Orthorhombic KCdI2Br from first principles

This crystal was derived from CsPbI2Br (P21/m) by replacing Cs by K, then relaxing it anew from a structure of space group P21/m, then replacing Pb by Cd.

The geometry is from PBEsol (VASP, 450 eV cutoff) under symmetry constraints. Single-point runs followed with the hybrid HSE06@PBE (GPAW). Values from the machine-learned potential SevenNet-0 follow a separate relaxation.

Computing times, on virtual CPUs of a shared server
Method | k-points | One run
PBEsol (VASP) | 6×2×5 | not given
HSE06@PBE (GPAW) | 3×1×3 | 59 s on 2 CPUs
SevenNet-0 | n/a | under 1 s on 1 CPU
One run is the wall time to compute the 10-atom cell from scratch, at fixed geometry with those k-points, plus any analysis of its bands, orbitals and charges, which differs between methods.

A machine-learned potential finds that this structure, once disturbed, distorts and gains at least 65 meV per atom. The HSE06@PBE k-mesh misses a band edge, which was reached by a step of 0.65 eV along the PBEsol bands. Spin-orbit coupling is left out of the properties listed below, though the crystal holds I. The formation energy's elemental references include the Br2 molecule and the I2 molecule.

data_KCdI2Br
_symmetry_space_group_name_H-M 'Pmmm'
_symmetry_Int_Tables_number 47
_cell_length_a 4.255
_cell_length_b 5.369
_cell_length_c 7.915
_cell_angle_alpha 90
_cell_angle_beta 90
_cell_angle_gamma 90
loop_
_atom_site_label
_atom_site_fract_x
_atom_site_fract_y
_atom_site_fract_z
Br1 0.5 0.5 0
I1 0 0 0.2649
K1 0.5 0.5 0.5
Cd1 0.5 0 0

Cd has 2 Br at 2.68 and 4 I at 2.99 Å.

Method | Band gap (eV) | Formation energy (eV/atom) | Volume per atom (Å³) | Harmonic-mean electron mass (m_e)
PBEsol | 1.13 | −1.096 | 36.17 | 0.393
HSE06@PBE | 2.01 | n/a | n/a | n/a
SevenNet-0 | n/a | −1.097 | 38.62 | n/a

In PBEsol the valence edge is mainly I p; the conduction edge is mainly Cd s.

At 0 K, local-orbital PBEsol in the program SIESTA finds it unstable against strain.